Ca2Cl3F (Pn-3m)

Ca2Cl3F was built from CaF2 (Fm-3m) by replacing 75% of the F by Cl in an ordered pattern.

Method
The geometry is from PBEsol (VASP, 520 eV cutoff) under symmetry constraints.

Computing times, on virtual CPUs of a shared Intel Xeon server
Method | k-points | One run
PBEsol (VASP) | 5×5×5 | 4.1 min on 1 CPU
One run is the wall time to compute the 12-atom cell from scratch, at fixed geometry with those k-points, plus any analysis of its bands, orbitals and charges, which differs between methods.

A machine-learned potential finds that this structure, once disturbed, distorts and gains at least 125 meV per atom.

Structure
The crystal is cubic (Pn-3m). Its primitive cell in extended XYZ format, in Å:
12
Lattice="0 0 6.412 6.412 0 0 0 6.412 0" pbc="T T T"
Cl 4.809 4.809 4.809
Cl 1.603 1.603 4.809
Cl 4.809 1.603 1.603
Cl 1.603 1.603 1.603
Cl 4.809 4.809 1.603
Cl 1.603 4.809 4.809
F 1.603 4.809 1.603
F 4.809 1.603 4.809
Ca 0 0 0
Ca 3.206 3.206 0
Ca 0 3.206 3.206
Ca 3.206 0 3.206

Ca has 6 Cl at 2.78 and 2 F at 2.78 Å.

Stability
At 0 K, PBEsol finds it unstable, with imaginary vibration at the zone centre (down to 166i cm⁻¹).

Properties
Band gap (eV): PBEsol gives 5.08
Formation energy (eV/atom): PBEsol gives −2.662
Volume per atom (Å³): PBEsol gives 21.97
Harmonic-mean electron mass (m_e): PBEsol gives 0.721
Harmonic-mean hole mass (m_e): PBEsol gives 0.90
Long-wavelength refractive index: PBEsol gives 1.74

In PBEsol the gap is direct in this ordered cell; the valence edge is mainly Cl p; the conduction edge is mainly Ca d.